Relaxed structures: PtAgCuAl

Shear strain was applied to PtAgCuAl between [010] and [100]. The strain is the decrease of the right angle between them, in hundredths of a radian. Indices refer to the conventional cell of the ordered crystal (Pmmm). On the tetragonal axes of the simpler crystal in which Al and Cu aren't told apart, [010] is of the type <100> and [100] is of the type <001>. Only the atoms relaxed in the strained cells.

PtAgCuAl (Pmmm), unstable to distortion according to a learned potential, relaxed in r2SCAN (VASP):
{"group": "Pmmm", "cell": {"a": 3.592, "b": 3.868, "c": 4.148}, "sites": [["Ag", "1d", 0.5, 0, 0.5], ["Al", "1a", 0, 0, 0], ["Cu", "1g", 0, 0.5, 0.5], ["Pt", "1f", 0.5, 0.5, 0]]}

PtAgCuAl (Pmmm), unstable to distortion according to a learned potential, relaxed in rev-vdW-DF2 (VASP):
{"group": "Pmmm", "cell": {"a": 3.613, "b": 3.878, "c": 4.152}, "sites": [["Ag", "1d", 0.5, 0, 0.5], ["Al", "1a", 0, 0, 0], ["Cu", "1g", 0, 0.5, 0.5], ["Pt", "1f", 0.5, 0.5, 0]]}

PtAgCuAl (Pmmm), +0.75% shear strain between [010] and [100], relaxed in r2SCAN (VASP):
{"group": "P2/m", "cell": {"a": 3.592, "b": 4.148, "c": 3.868, "beta": 90.43}, "sites": [["Ag", "1e", 0.5, 0.5, 0], ["Al", "1a", 0, 0, 0], ["Cu", "1f", 0, 0.5, 0.5], ["Pt", "1g", 0.5, 0, 0.5]]}

PtAgCuAl (Pmmm), +0.75% shear strain between [010] and [100], relaxed in PBEsol (GPAW):
{"group": "P2/m", "cell": {"a": 3.609, "b": 4.096, "c": 3.855, "beta": 90.43}, "sites": [["Ag", "1e", 0.5, 0.5, 0], ["Al", "1a", 0, 0, 0], ["Cu", "1f", 0, 0.5, 0.5], ["Pt", "1g", 0.5, 0, 0.5]]}

PtAgCuAl (Pmmm), +0.75% shear strain between [010] and [100], relaxed in rev-vdW-DF2 (VASP):
{"group": "P2/m", "cell": {"a": 3.613, "b": 4.152, "c": 3.879, "beta": 90.43}, "sites": [["Ag", "1e", 0.5, 0.5, 0], ["Al", "1a", 0, 0, 0], ["Cu", "1f", 0, 0.5, 0.5], ["Pt", "1g", 0.5, 0, 0.5]]}

PtAgCuAl (Pmmm), +0.75% shear strain between [010] and [100], relaxed in LDA (SIESTA):
{"group": "P2/m", "cell": {"a": 3.562, "b": 4.061, "c": 3.834, "beta": 90.43}, "sites": [["Ag", "1e", 0.5, 0.5, 0], ["Al", "1a", 0, 0, 0], ["Cu", "1f", 0, 0.5, 0.5], ["Pt", "1g", 0.5, 0, 0.5]]}

PtAgCuAl (Pmmm), +1.5% shear strain between [010] and [100], relaxed in r2SCAN (VASP):
{"group": "P2/m", "cell": {"a": 3.593, "b": 4.148, "c": 3.869, "beta": 90.86}, "sites": [["Ag", "1e", 0.5, 0.5, 0], ["Al", "1a", 0, 0, 0], ["Cu", "1f", 0, 0.5, 0.5], ["Pt", "1g", 0.5, 0, 0.5]]}

PtAgCuAl (Pmmm), +1.5% shear strain between [010] and [100], relaxed in PBEsol (GPAW):
{"group": "P2/m", "cell": {"a": 3.609, "b": 4.096, "c": 3.855, "beta": 90.86}, "sites": [["Ag", "1e", 0.5, 0.5, 0], ["Al", "1a", 0, 0, 0], ["Cu", "1f", 0, 0.5, 0.5], ["Pt", "1g", 0.5, 0, 0.5]]}

PtAgCuAl (Pmmm), +1.5% shear strain between [010] and [100], relaxed in rev-vdW-DF2 (VASP):
{"group": "P2/m", "cell": {"a": 3.613, "b": 4.152, "c": 3.879, "beta": 90.86}, "sites": [["Ag", "1e", 0.5, 0.5, 0], ["Al", "1a", 0, 0, 0], ["Cu", "1f", 0, 0.5, 0.5], ["Pt", "1g", 0.5, 0, 0.5]]}

PtAgCuAl (Pmmm), +1.5% shear strain between [010] and [100], relaxed in LDA (SIESTA):
{"group": "P2/m", "cell": {"a": 3.562, "b": 4.061, "c": 3.834, "beta": 90.86}, "sites": [["Ag", "1e", 0.5, 0.5, 0], ["Al", "1a", 0, 0, 0], ["Cu", "1f", 0, 0.5, 0.5], ["Pt", "1g", 0.5, 0, 0.5]]}

PtAgCuAl (Pmmm), +2.25% shear strain between [010] and [100], relaxed in r2SCAN (VASP):
{"group": "P2/m", "cell": {"a": 3.593, "b": 4.148, "c": 3.869, "beta": 91.29}, "sites": [["Ag", "1e", 0.5, 0.5, 0], ["Al", "1a", 0, 0, 0], ["Cu", "1f", 0, 0.5, 0.5], ["Pt", "1g", 0.5, 0, 0.5]]}

PtAgCuAl (Pmmm), +2.25% shear strain between [010] and [100], relaxed in PBEsol (GPAW):
{"group": "P2/m", "cell": {"a": 3.609, "b": 4.096, "c": 3.855, "beta": 91.29}, "sites": [["Ag", "1e", 0.5, 0.5, 0], ["Al", "1a", 0, 0, 0], ["Cu", "1f", 0, 0.5, 0.5], ["Pt", "1g", 0.5, 0, 0.5]]}

PtAgCuAl (Pmmm), +2.25% shear strain between [010] and [100], relaxed in rev-vdW-DF2 (VASP):
{"group": "P2/m", "cell": {"a": 3.613, "b": 4.152, "c": 3.879, "beta": 91.29}, "sites": [["Ag", "1e", 0.5, 0.5, 0], ["Al", "1a", 0, 0, 0], ["Cu", "1f", 0, 0.5, 0.5], ["Pt", "1g", 0.5, 0, 0.5]]}

PtAgCuAl (Pmmm), +2.25% shear strain between [010] and [100], relaxed in LDA (SIESTA):
{"group": "P2/m", "cell": {"a": 3.562, "b": 4.061, "c": 3.834, "beta": 91.29}, "sites": [["Ag", "1e", 0.5, 0.5, 0], ["Al", "1a", 0, 0, 0], ["Cu", "1f", 0, 0.5, 0.5], ["Pt", "1g", 0.5, 0, 0.5]]}
